Computed properties of K2O6IBr (Cm)

This crystal was built from Cs2O6IBr (Cm; itself made from CsO3Br by substitution) by replacing Cs by K.

Method
We optimised the atoms and lattice with plane-wave PBEsol in VASP, keeping the symmetry. We then ran the hybrid HSE06@PBE (GPAW) on the result.

Computing times, on virtual CPUs of a shared server
Method | k-points | One run
PBEsol (VASP) | 5×5×3 | not given
LAK (VASP) | 5×5×3 | not given
HSE06@PBE (GPAW) | 3×3×2 | 2 min on 2 CPUs
One run is the wall time to compute the 10-atom cell from scratch, at fixed geometry with those k-points, plus any analysis of its bands, orbitals and charges, which differs between methods.

A machine-learned potential finds that this structure, once disturbed, distorts and gains at least 6 meV per atom. Spin-orbit coupling is left out of the properties listed below, though the crystal holds I. The formation energy's elemental references include the Br2 molecule and the I2 molecule.

Structure
The crystal is monoclinic (Cm). Its primitive cell in POSCAR format:
K2O6IBr
1.0
0.1348 -4.3793 -0.074
4.3807 -0.0731 -0.074
-0.2829 0.2789 8.8064
O Br I K
6 1 1 2
Direct
0.5369 0.0749 0.731
0.5403 0.5403 0.9611
0.0749 0.5369 0.731
0.5333 0.0949 0.2335
0.5329 0.5329 0.4515
0.0949 0.5333 0.2335
0.475 0.475 0.2608
0.4948 0.4948 0.7547
0.9901 0.9901 0.0112
0.985 0.985 0.5027

Stability
At 0 K, PBEsol finds no imaginary vibration at the zone centre, though the machine-learned potential MACE-MPA-0 finds it unstable, with imaginary vibration in a supercell of 40 atoms (down to 67i cm⁻¹).

Properties
Method | Band gap (eV) | Formation energy (eV/atom) | Volume per atom (Å³) | Mean static permittivity
PBEsol | 2.42 | −0.930 | 16.87 | 8.8
HSE06@PBE | 3.41 | n/a | n/a | n/a

In PBEsol the gap is direct; the valence edge is mainly O p and I p; the conduction edge is mainly I p and O p. In GPAW, PBEsol gives a band gap of 2.04 eV and a formation energy of −0.791 eV/atom. The machine-learned potential MACE-MPA-0 disagrees on the volume per atom, giving 19.38 Å³. Local-orbital PBEsol in the program SIESTA disagrees on the band gap, giving 1.56 eV.